Crystal record: SrBi2HfO6 (R3)

The starting structure is a calculated one from the Alexandria database (agm004953912).

VASP relaxed the cell in HSE06, with PBE PAW potentials (O, Sr_sv, Hf_pv, Bi_d), a 520 eV cutoff, Gaussian smearing of 0.02 eV, 25% exact exchange screened at 0.2 1/Å, and energies, forces and stresses corrected to twice the k-points along each axis by r2SCAN's change. A copy was also relaxed with r2SCAN (VASP) and the machine-learned potential MACE-MPA-0+D3(BJ).

Computing times, on virtual CPUs of a shared Intel Xeon server
Method | k-points | One run
HSE06 (VASP) | 2×2×2 | 6.9 min on 4 CPUs
r2SCAN (VASP) | 5×5×5 | 5.4 min on 2 CPUs
SCAN (VASP) | 5×5×5 | 3.7 min on 4 CPUs
v2-sregTM (VASP) | 5×5×5 | 3.8 min on 2 CPUs
DD-RSH-CAM (VASP) | 3×3×3 | 6.5 min on 12 CPUs
HSE06+BSE (VASP) | 5×5×5 | 23 min on 16 CPUs
MACE-MPA-0+D3(BJ) | n/a | under 1 s on 1 CPU
One run is the wall time to compute the 10-atom cell from scratch, at fixed geometry with those k-points, plus any analysis of its bands, orbitals and charges, which differs between methods. One run of DD-RSH-CAM (VASP) leaves out the run for its permittivity. Semilocal runs correct the energies, forces and stresses of HSE06 (VASP) for a coarse k-mesh, and a single run's time leaves them out. The time of a method with +BSE in its name includes its semilocal bands and screening, but not the run whose gap it borrows.

Spin-orbit coupling is left out of the properties listed below, though the crystal holds Bi. Optical values are for the mean permittivity over polarisations, from direct transitions, broadened by 0.1 eV or more, and lack excitons, local fields and phonons. They have a k-mesh of their own (8×8×8), which can leave them a few per cent off. For HSE06 they come from its own bands, often on a coarser mesh. The onset of absorption is not the band gap. In tests on known crystals, it was typically 23% too low in PBEsol and 8% too low in r2SCAN, but 9% too high with the hybrid HSE06. In tests on transparent crystals, the index at 589 nm was typically 11% too high in PBEsol and 6% too high in r2SCAN, and 3 or 4% off with the hybrid HSE06. The HSE06 k-mesh is coarse, which can put its gap about 0.1 eV off.

Property | HSE06 | r2SCAN | MACE-MPA-0+D3(BJ)
Band gap (eV) | 4.27 | 3.47 | n/a
Formation energy (eV/atom) | −2.263 | −2.428 | −2.471
Volume per atom (Å³) | 15.84 | 15.64 | 15.67
Onset of strong absorption (10 per μm), in eV | 4.45 | 3.61 | n/a
Reflectance at 589 nm (%) | 13.4 | 17.0 | n/a
Refractive index at 589 nm | 2.16 | 2.41 | n/a

In HSE06 the gap is indirect; the conduction edge is mainly Bi p and O p. Excitons were added by the Bethe-Salpeter equation (HSE06+BSE, in VASP), on r2SCAN bands moved rigidly to the gap of HSE06. In tests, such excitons' binding energies lay 10 to 90% above those of published calculations. The ions are held still. In a polar crystal their screening weakens the real binding, at times severalfold if it is well under 1 eV. The equation's k-mesh and limited bands can put its refractive index 5% off, or 10% near the absorption edge. HSE06's gap is often 1 to 3 eV too narrow in a wide-gap crystal, and about 1 eV in a thin film, which puts the excitons too low by as much, and an index up to 15% too high. In HSE06+BSE, the lowest direct exciton's binding energy is 0.51 eV, the lowest bright exciton's energy is 3.85 eV, the onset of strong absorption is 3.68 eV and the mean refractive index at 589 nm is 2.42. The binding energy counts from the smallest direct gap, and that exciton is bright.

At 0 K, MACE-MPA-0+D3(BJ) finds no imaginary vibration in a supercell of 80 atoms.

The crystal is trigonal (R3). Its primitive cell in extended XYZ format, in Å:
10
Lattice="3.0025 1.7335 5.0712 -3.0025 1.7335 5.0712 0 -3.4669 5.0712" pbc="T T T"
O -1.252 -1.356 8.291
O -0.548 1.762 8.291
O 1.8 -0.406 8.291
O 0.767 -1.332 5.888
O -1.537 0.001 5.888
O 0.77 1.33 5.888
Sr 0 0 0.022
Hf 0 0 7.43
Bi 0 0 11.92
Bi 0 0 4.33